Crystal record: SrMgCoF6 (P-31c)

The starting structure is that of LiCaVF6 (P-31c), with V replaced by Co, Li replaced by Mg, and Ca replaced by Sr.

VASP relaxed the atoms and the lattice in PBE+U, with PBE PAW potentials (F, Mg, Co, Sr_sv), a 520 eV cutoff, Gaussian smearing of 0.05 eV, U = 3.32 eV on Co d and 5×5×2 k-points along the computed cell's own vectors. r2SCAN was run once at that geometry, with no U, from the same starting spins. The spins are collinear and spin–orbit coupling is left out, so no moment has an orbital part. An atom's moment is the part within a sphere round it, so the atoms' moments needn't add up to the cell's. In a test, such moments on V to Ni lay typically 0.2 to 0.4 μB from measured ordered moments. In a test, a search of spin orders like the one below ended with antiparallel spins for three in four known antiferromagnets, and with parallel ones for seven in eight ferromagnets.

Computing times, on virtual CPUs of a shared server
Method | k-points | Work | Runs | Total CPU time
PBE+U (VASP) | 5×5×2 | 1 cell of 18 atoms, relaxed | 3 | 29 min
r2SCAN (VASP) | 5×5×2 | 1 cell of 18 atoms, fixed geometry | 1 | 42 min
A total includes any relaxation, mostly from another method's geometry, and further runs for band edges, spin states, other properties or references, whose cells and meshes can differ.

The PBE+U formation energy is against the pure elements, each relaxed by the same method but with no U on Co. It includes the fitted corrections of Wang et al. (2021) that the Materials Project uses: −0.462 eV for each F and −1.638 eV for each Co. In a test on known compounds, such values lay typically 0.05 eV per atom from measured enthalpies, and over 0.18 in one case of ten. It doesn't show whether the crystal is stable against other compounds.

Net spin moment of the 18-atom cell: PBE+U gives 6.00 μB, r2SCAN gives 6.00 μB
Formation energy: PBE+U gives −3.487 eV/atom
Volume: PBE+U gives 14.46 Å³ per atom

In PBE+U the state given has parallel spins, and a gap at the computed k-points. Its spins started with sizes of 4 μB on Co. The crystal was first relaxed from a start with parallel spins, and one other pattern of signs was then tried at that geometry. The first state is the one given. The other had antiparallel spins that cancel, and lay within 1 meV per atom of Co of it, above or below. So small a difference leaves the true order open. The relaxation kept the symmetry of the atoms and their starting spins. Any distortions of under 0.02 Å were then averaged out.

The crystal is trigonal, P-31c (No. 163), with a = 5.360 Å, c = 10.463 Å. These and the sites are of the conventional cell, and the computed one has 18 atoms.

Element | Site | Position | Spin moment in PBE+U (μB) | Spin moment in r2SCAN (μB)
F | 12i | 0.3662, 0.0073, 0.3553 | 0.03 | 0.03
Mg | 2d | 2/3, 1/3, 1/4 | 0.00 | 0.00
Co | 2c | 1/3, 2/3, 1/4 | 2.79 | 2.77
Sr | 2b | 0, 0, 0 | 0.00 | 0.00